Relaxed structures: SiC

Biaxial strain was applied to SiC in the (10-10) plane. Positive strain is tensile. The atoms and the rest of the lattice relaxed, so that the only stress is the imposed one.

SiC (P63mc), +3% biaxial strain in the (10-10) plane, other dimensions held, relaxed in PBEsol (VASP):
{"group": "Cmc2_1", "cell": {"a": 3.173, "b": 5.336, "c": 20.753}, "sites": [["C", "4a", 0, 0.0001, 0.5937], ["C", "4a", 0, 0.3248, 0.844], ["C", "4a", 0, 0.3374, 0.2186], ["C", "4a", 0, 0.3376, 0.4688], ["Si", "4a", 0, 0.0019, 0.5002], ["Si", "4a", 0, 0.3269, 0.7502], ["Si", "4a", 0, 0.3356, 0.1251], ["Si", "4a", 0, 0.3394, 0.3753]]}
